Relaxed structures: Pb3O4

In Pb3O4, one Pb atom in 12 (site 1 of 2) was replaced by Na, Hf or Ir. All runs used one cell of 28 atoms, in which the atoms and the lattice relaxed.

Na substituting for Pb (site 1 of 2) in Pb3O4 (Pbam), 1 in 12, relaxed in r2SCAN:
{"group": "C2/m", "cell": {"a": 13.308, "b": 6.952, "c": 10.062, "beta": 90.95}, "sites": [["Na", "2a", 0, 0, 0], ["O", "4i", 0.0861, 0.5, 0.808], ["O", "4i", 0.0873, 0, 0.7897], ["O", "4i", 0.1693, 0, 0.3056], ["O", "4i", 0.1767, 0.5, 0.3117], ["O", "8j", 0.0805, 0.27, 0.1019], ["O", "8j", 0.1685, 0.2563, 0.5844], ["Pb", "2b", 0, 0.5, 0], ["Pb", "4i", 0.246, 0, 0.4994], ["Pb", "8j", 0.0055, 0.2481, 0.7011], ["Pb", "8j", 0.244, 0.2537, 0.189]]}

Na substituting for Pb (site 1 of 2) in Pb3O4 (Pbam), 1 in 12, relaxed in PBEsol:
{"group": "C2/m", "cell": {"a": 12.669, "b": 6.959, "c": 10.14, "beta": 90.75}, "sites": [["Na", "2a", 0, 0, 0], ["O", "4i", 0.0814, 0.5, 0.804], ["O", "4i", 0.085, 0, 0.7914], ["O", "4i", 0.1752, 0, 0.3016], ["O", "4i", 0.1772, 0.5, 0.3098], ["O", "8j", 0.0953, 0.2705, 0.0883], ["O", "8j", 0.1584, 0.2533, 0.5775], ["Pb", "2b", 0, 0.5, 0], ["Pb", "4i", 0.2481, 0, 0.4984], ["Pb", "8j", 0.018, 0.2462, 0.2971], ["Pb", "8j", 0.2318, 0.2429, 0.8107]]}

Na substituting for Pb (site 1 of 2) in Pb3O4 (Pbam), 1 in 12, relaxed in r2SCAN+rVV10:
{"group": "C2/m", "cell": {"a": 12.691, "b": 6.927, "c": 10.005, "beta": 90.65}, "sites": [["Na", "2a", 0, 0, 0], ["O", "4i", 0.0778, 0.5, 0.2001], ["O", "4i", 0.08, 0, 0.2115], ["O", "4i", 0.1791, 0, 0.7004], ["O", "4i", 0.1811, 0.5, 0.6927], ["O", "8j", 0.0967, 0.2706, 0.9152], ["O", "8j", 0.1579, 0.2534, 0.4229], ["Pb", "2b", 0, 0.5, 0], ["Pb", "4i", 0.248, 0, 0.5014], ["Pb", "8j", 0.0175, 0.246, 0.7001], ["Pb", "8j", 0.2306, 0.2435, 0.1838]]}

Hf substituting for Pb (site 1 of 2) in Pb3O4 (Pbam), 1 in 12, relaxed in r2SCAN:
{"group": "C2/m", "cell": {"a": 13.916, "b": 6.841, "c": 9.923, "beta": 90.41}, "sites": [["Hf", "2a", 0, 0, 0], ["O", "4i", 0.0744, 0.5, 0.8133], ["O", "4i", 0.075, 0, 0.8175], ["O", "4i", 0.1725, 0.5, 0.3087], ["O", "4i", 0.1733, 0, 0.3102], ["O", "8j", 0.0772, 0.238, 0.0872], ["O", "8j", 0.1721, 0.2503, 0.5922], ["Pb", "2b", 0, 0.5, 0], ["Pb", "4i", 0.2497, 0.5, 0.4995], ["Pb", "8j", 0.0074, 0.2458, 0.6913], ["Pb", "8j", 0.2408, 0.25, 0.1871]]}

Hf substituting for Pb (site 1 of 2) in Pb3O4 (Pbam), 1 in 12, relaxed in PBEsol:
{"group": "C2/m", "cell": {"a": 13.582, "b": 6.834, "c": 9.903, "beta": 90.43}, "sites": [["Hf", "2a", 0, 0, 0], ["O", "4i", 0.0737, 0.5, 0.8107], ["O", "4i", 0.0749, 0, 0.8161], ["O", "4i", 0.1734, 0.5, 0.3058], ["O", "4i", 0.1742, 0, 0.3073], ["O", "8j", 0.0807, 0.2373, 0.085], ["O", "8j", 0.1681, 0.2504, 0.5899], ["Pb", "2b", 0, 0.5, 0], ["Pb", "4i", 0.2498, 0.5, 0.4995], ["Pb", "8j", 0.0029, 0.2453, 0.3083], ["Pb", "8j", 0.2488, 0.2496, 0.8133]]}

Hf substituting for Pb (site 1 of 2) in Pb3O4 (Pbam), 1 in 12, relaxed in r2SCAN+rVV10:
{"group": "C2/m", "cell": {"a": 13.626, "b": 6.809, "c": 9.847, "beta": 90.4}, "sites": [["Hf", "2a", 0, 0, 0], ["O", "4i", 0.0727, 0.5, 0.8098], ["O", "4i", 0.0738, 0, 0.8143], ["O", "4i", 0.1743, 0.5, 0.3053], ["O", "4i", 0.1752, 0, 0.3069], ["O", "8j", 0.0804, 0.2382, 0.0852], ["O", "8j", 0.1687, 0.2503, 0.5899], ["Pb", "2b", 0, 0.5, 0], ["Pb", "4i", 0.2497, 0.5, 0.4995], ["Pb", "8j", 0.0008, 0.2459, 0.3111], ["Pb", "8j", 0.2492, 0.2501, 0.1848]]}

Ir substituting for Pb (site 1 of 2) in Pb3O4 (Pbam), 1 in 12, spin-polarized, relaxed in r2SCAN:
{"group": "C2/m", "cell": {"a": 13.806, "b": 6.815, "c": 9.823, "beta": 90.96}, "sites": [["Ir", "2a", 0, 0, 0], ["O", "4i", 0.0744, 0, 0.827], ["O", "4i", 0.0768, 0.5, 0.8022], ["O", "4i", 0.1678, 0.5, 0.3047], ["O", "4i", 0.1775, 0, 0.3079], ["O", "8j", 0.073, 0.2245, 0.0871], ["O", "8j", 0.1726, 0.2428, 0.5938], ["Pb", "2b", 0, 0.5, 0], ["Pb", "4i", 0.2451, 0.5, 0.4999], ["Pb", "8j", 0.0049, 0.2438, 0.6902], ["Pb", "8j", 0.2444, 0.2493, 0.1853]]}

Ir substituting for Pb (site 1 of 2) in Pb3O4 (Pbam), 1 in 12, spin-polarized, relaxed in PBEsol:
{"group": "C2/m", "cell": {"a": 13.475, "b": 6.809, "c": 9.799, "beta": 90.65}, "sites": [["Ir", "2a", 0, 0, 0], ["O", "4i", 0.0739, 0, 0.8251], ["O", "4i", 0.0778, 0.5, 0.7973], ["O", "4i", 0.1676, 0.5, 0.3026], ["O", "4i", 0.1798, 0, 0.3052], ["O", "8j", 0.0762, 0.22, 0.0842], ["O", "8j", 0.1686, 0.2409, 0.5917], ["Pb", "2b", 0, 0.5, 0], ["Pb", "4i", 0.244, 0.5, 0.5002], ["Pb", "8j", 0.0045, 0.2441, 0.3111], ["Pb", "8j", 0.2442, 0.2502, 0.8152]]}

Ir substituting for Pb (site 1 of 2) in Pb3O4 (Pbam), 1 in 12, spin-polarized, relaxed in r2SCAN+rVV10:
{"group": "C2/m", "cell": {"a": 13.515, "b": 6.78, "c": 9.751, "beta": 90.67}, "sites": [["Ir", "2a", 0, 0, 0], ["O", "4i", 0.073, 0, 0.8232], ["O", "4i", 0.076, 0.5, 0.7988], ["O", "4i", 0.169, 0.5, 0.3022], ["O", "4i", 0.18, 0, 0.3047], ["O", "8j", 0.0761, 0.2251, 0.0846], ["O", "8j", 0.1692, 0.2418, 0.5918], ["Pb", "2b", 0, 0.5, 0], ["Pb", "4i", 0.2445, 0.5, 0.5002], ["Pb", "8j", 0.0032, 0.2442, 0.3124], ["Pb", "8j", 0.2464, 0.2501, 0.817]]}
